Relaxed structures: CFN

In CFN, every F atom was replaced by Cl or Br. Each began in the structure of CFN, and the atoms and the lattice relaxed within its symmetry.

CFN (Imm2), relaxed in rVV10 (Quantum ESPRESSO):
{"group": "Imm2", "cell": {"a": 4.09, "b": 4.292, "c": 5.344}, "sites": [["C", "2a", 0, 0, 0.0158], ["F", "2a", 0, 0, 0.7776], ["N", "2a", 0, 0, 0.2344]]}

CFN (Imm2), relaxed in rev-vdW-DF2 (VASP):
{"group": "Imm2", "cell": {"a": 4.161, "b": 4.314, "c": 5.389}, "sites": [["C", "2a", 0, 0, 0.0157], ["F", "2a", 0, 0, 0.78], ["N", "2a", 0, 0, 0.232]]}

CFN (Imm2), relaxed in r2SCAN+D4 (our DFT code):
{"group": "Imm2", "cell": {"a": 4.187, "b": 4.295, "c": 5.354}, "sites": [["C", "2a", 0, 0, 0.015], ["F", "2a", 0, 0, 0.7818], ["N", "2a", 0, 0, 0.2309]]}

CClN (Imm2), relaxed in rVV10 (Quantum ESPRESSO):
{"group": "Imm2", "cell": {"a": 3.716, "b": 5.933, "c": 5.594}, "sites": [["C", "2a", 0, 0, 0.0366], ["Cl", "2a", 0, 0, 0.7453], ["N", "2a", 0, 0, 0.2459]]}

CClN (Imm2), relaxed in rev-vdW-DF2 (VASP):
{"group": "Imm2", "cell": {"a": 3.774, "b": 6.011, "c": 5.617}, "sites": [["C", "2a", 0, 0, 0.0359], ["Cl", "2a", 0, 0, 0.7479], ["N", "2a", 0, 0, 0.2439]]}

CClN (Imm2), relaxed in r2SCAN+D4 (our DFT code):
{"group": "Imm2", "cell": {"a": 3.833, "b": 6.043, "c": 5.634}, "sites": [["C", "2a", 0, 0, 0.0362], ["Cl", "2a", 0, 0, 0.7499], ["N", "2a", 0, 0, 0.2417]]}

CClN (Imm2), relaxed in LDA (CP2K):
{"group": "Imm2", "cell": {"a": 3.663, "b": 5.821, "c": 5.441}, "sites": [["C", "2a", 0, 0, 0.0365], ["Cl", "2a", 0, 0, 0.7407], ["N", "2a", 0, 0, 0.2505]]}

CBrN (Imm2), unstable to distortion according to a learned potential, relaxed in r2SCAN+D3(BJ) (our DFT code):
{"group": "Imm2", "cell": {"a": 3.994, "b": 6.345, "c": 5.71}, "sites": [["Br", "2a", 0, 0, 0.7337], ["C", "2a", 0, 0, 0.0456], ["N", "2a", 0, 0, 0.2483]]}

CBrN (Imm2), unstable to distortion according to a learned potential, relaxed in rVV10 (Quantum ESPRESSO):
{"group": "Imm2", "cell": {"a": 3.896, "b": 6.247, "c": 5.678}, "sites": [["Br", "2a", 0, 0, 0.7278], ["C", "2a", 0, 0, 0.0469], ["N", "2a", 0, 0, 0.253]]}

CBrN (Imm2), unstable to distortion according to a learned potential, relaxed in rev-vdW-DF2 (VASP):
{"group": "Imm2", "cell": {"a": 3.961, "b": 6.351, "c": 5.682}, "sites": [["Br", "2a", 0, 0, 0.7296], ["C", "2a", 0, 0, 0.0463], ["N", "2a", 0, 0, 0.2518]]}

CBrN (Imm2), unstable to distortion according to a learned potential, relaxed in r2SCAN+D4 (our DFT code):
{"group": "Imm2", "cell": {"a": 4.02, "b": 6.368, "c": 5.716}, "sites": [["Br", "2a", 0, 0, 0.734], ["C", "2a", 0, 0, 0.0456], ["N", "2a", 0, 0, 0.2481]]}

CBrN (Imm2), unstable to distortion according to a learned potential, relaxed in LDA (CP2K):
{"group": "Imm2", "cell": {"a": 3.861, "b": 6.123, "c": 5.573}, "sites": [["Br", "2a", 0, 0, 0.726], ["C", "2a", 0, 0, 0.0463], ["N", "2a", 0, 0, 0.2553]]}
